Computed properties of LuScInF7 (Amm2)

LuScInF7 was built from Sc2InF7 (Cmmm) by replacing 50% of the Sc by Lu in an ordered pattern.

We optimised the atoms and lattice with plane-wave r2SCAN in our DFT code, keeping the symmetry. We then ran the hybrid HSE06 (VASP) and the hybrid DD-r2SCANH (VASP) on the result. For comparison we relaxed it with the machine-learned potential SevenNet-0.

Computing times, on virtual CPUs of a shared Intel Xeon server
Method | k-points | One run
r2SCAN (our DFT code) | 5×5×7 | 3.4 min on 1 CPU
r2SCAN+SOC (our DFT code) | 5×5×7 | 7 min on 2 CPUs
DD-r2SCANH (VASP) | 3×3×4 | not given
HSE06 (VASP) | 3×3×4 | not given
SevenNet-0 | n/a | under 1 s on 1 CPU
One run is the wall time to compute the 10-atom cell from scratch, at fixed geometry with those k-points, plus any analysis of its bands, orbitals and charges, which differs between methods. One run of DD-r2SCANH (VASP) leaves out the run for its permittivity.

The DD-r2SCANH k-mesh misses a band edge, which was reached by a step of 0.12 eV along the r2SCAN bands. DD-r2SCANH is a dielectric-dependent global hybrid on r2SCAN, whose share of exact exchange is 1/ε∞. By the cell's electronic permittivity in r2SCAN, 1/ε∞ is 36.9%.

The crystal is orthorhombic (Amm2). Its primitive cell in fractional coordinates:
a, b, c = 6.41, 6.41, 4.178 Å; α, β, γ = 90°, 90°, 116.81°
F 0.0062 0.9938 0
F 0.7963 0.2037 0.5
F 0.2012 0.7988 0.5
F 0.8427 0.5518 0
F 0.1718 0.4652 0
F 0.5348 0.8282 0
F 0.4482 0.1573 0
Lu 0.809 0.191 0
Sc 0.193 0.807 0
In 0.4969 0.5031 0.5

Lu has 7 F at 2.09 to 2.22 Å; Sc has 7 F at 2.04 to 2.13 Å.

At 0 K, r2SCAN finds it unstable, with imaginary vibration at the zone centre (down to 59i cm⁻¹).

Property | Method and value
Band gap (eV) | r2SCAN gives 4.28, HSE06 gives 5.02, DD-r2SCANH gives 6.65
Formation energy (eV/atom) | r2SCAN gives −3.798, SevenNet-0 gives −3.558
Volume per atom (Å³) | r2SCAN gives 15.32, SevenNet-0 gives 15.82
Harmonic-mean electron mass (m_e) | r2SCAN gives 1.223
Harmonic-mean hole mass (m_e) | r2SCAN gives 3.36
Mean electronic permittivity | r2SCAN gives 2.71

In r2SCAN the gap is indirect; the valence edge is mainly In s and F p.